Computed properties of VIr2Te3Se3 (Cm)

This crystal was derived from VIr2Te6 (C2/m) by replacing 50% of the Te by Se in an ordered pattern.

How was it computed?
r2SCAN: meta-GGA DFT (VASP), gave the structure
PBEsol: plane-wave DFT (VASP), relaxed for itself
SevenNet-0: machine-learned potential, relaxed for itself
N12: plane-wave DFT (VASP), at the r2SCAN geometry

Computing times, on virtual CPUs of a shared Intel Xeon server
Method | k-points | One run
r2SCAN (VASP) | 9×6×9 | not given
r2SCAN (GPAW) | 9×6×9 | 35 min on 8 CPUs
PBEsol (VASP) | 9×6×9 | not given
N12 (VASP) | 9×6×9 | not given
HSE06 (VASP) | 5×4×5 | not given
SevenNet-0 | n/a | under 1 s on 1 CPU
PBEsol+DMFT (w2dynamics) | 10×6×10 | not given
One run is the wall time to compute the 9-atom cell from scratch, at fixed geometry with those k-points, plus any analysis of its bands, orbitals and charges, which differs between methods. DMFT's k-points and times are for primitive cells, which can have fewer atoms, and one run covers its bands and all the iterations of its loop.

r2SCAN tends to overstate a metal's moments. N12 is a nonseparable gradient functional of the Minnesota family, fitted to molecules and solids. The density of states is a broadened average over interpolated bands, and can be 20% or more from the value at the Fermi level itself. The spins were started parallel, and another order may lie lower.

Where are the atoms?
The crystal is monoclinic (Cm). Its primitive cell in extended XYZ format, in Å:
9
Lattice="0 3.9147 0 -0.0882 0 5.3462 9.6581 -1.9574 -0.0235" pbc="T T T"
V -0.055 0 5.208
Se 2.21 0 4.23
Se 5.453 1.957 3.887
Se 8.751 0 3.75
Te 7.313 1.957 1.074
Te 4.11 0 1.459
Te 0.829 1.957 1.567
Ir 6.504 0 2.585
Ir 3.076 1.957 2.876

What does the calculation predict?
Formation energy (eV/atom): r2SCAN gives −0.429, PBEsol gives −0.336, SevenNet-0 gives −0.334
Spin moment per atom (μB): r2SCAN gives 0.21, PBEsol gives 0.11, N12 gives 0.15
Volume per atom (Å³): r2SCAN gives 22.46, PBEsol gives 21.49, SevenNet-0 gives 22.59
Bulk modulus (GPa): SevenNet-0 gives 66
Density of states within 0.4 eV of E_F (states/eV per atom): r2SCAN gives 0.42, PBEsol gives 0.52, N12 gives 0.55

It has no band gap in r2SCAN. Dynamical mean-field theory (PBEsol+DMFT in w2dynamics; U = 4.9 eV and J = 0.64 eV on V d; a static U of 3 eV on Se p and 2 eV on Te p) describes the paramagnet at 600 K. Such results depend on U and J, and some true Mott insulators stay metals. The paramagnet is a bad metal, in which d electrons of V scatter too strongly to form quasiparticles, so it has no mass enhancement. It has unscreened d moments of up to 2.2 μB.

What is known of its stability?
At 0 K, SevenNet-0 finds it unstable, with imaginary vibration in a supercell of 72 atoms (down to 40i cm⁻¹).